Relaxed structures: CoCuGe2

Films of CoCuGe2 with (100) faces were cut to different thicknesses. Each has the bulk's composition, and bare surfaces. Indices refer to the conventional cell of the ordered crystal (Pmn21). The in-plane lattice was held at the bulk's, and all atoms relaxed.

The (100) surface of CoCuGe2 (Pmn21), 3.5 Å film, relaxed in PBE (GPAW):
8
Lattice="5.4222 0 0 0 5.9155 0 0 0 14.7628" pbc="T T F"
Ge 0 0 6.082
Ge 2.711 2.958 6.082
Cu 1.355 1.478 7.382
Co 4.067 1.479 7.382
Co 1.355 4.437 7.381
Cu 4.067 4.436 7.381
Ge 2.711 0 8.681
Ge 0 2.958 8.681

The (100) surface of CoCuGe2 (Pmn21), 5.3 Å film, relaxed in PBE (GPAW):
12
Lattice="5.4222 0 0 0 5.9155 0 0 0 16.5257" pbc="T T F"
Ge 5.101 0.444 6.526
Cu 4.175 4.113 6.477
Ge 2.354 2.615 6.666
Co 1.378 4.757 6.855
Cu 1.299 1.065 8.263
Co 4.009 1.759 8.263
Ge 0.217 3.364 8.263
Ge 3.115 5.448 8.263
Co 1.378 4.757 9.671
Ge 2.354 2.615 9.86
Ge 5.101 0.444 10
Cu 4.175 4.113 10.049

The (100) surface of CoCuGe2 (Pmn21), 7.1 Å film, relaxed in PBE (GPAW):
16
Lattice="5.4222 0 0 0 5.9155 0 0 0 18.2885" pbc="T T F"
Ge 5.049 0.434 6.469
Ge 2.321 2.593 6.513
Cu 4.186 4.077 6.574
Co 1.396 4.762 6.725
Co 4.049 1.796 8.123
Cu 1.275 1.114 8.194
Ge 0.348 3.476 8.33
Ge 2.996 5.41 8.306
Ge 5.074 0.519 9.959
Ge 2.427 2.452 9.983
Cu 4.147 4.071 10.094
Co 1.373 4.754 10.166
Co 4.026 1.804 11.563
Cu 1.236 1.119 11.715
Ge 0.374 3.392 11.82
Ge 3.101 5.551 11.776
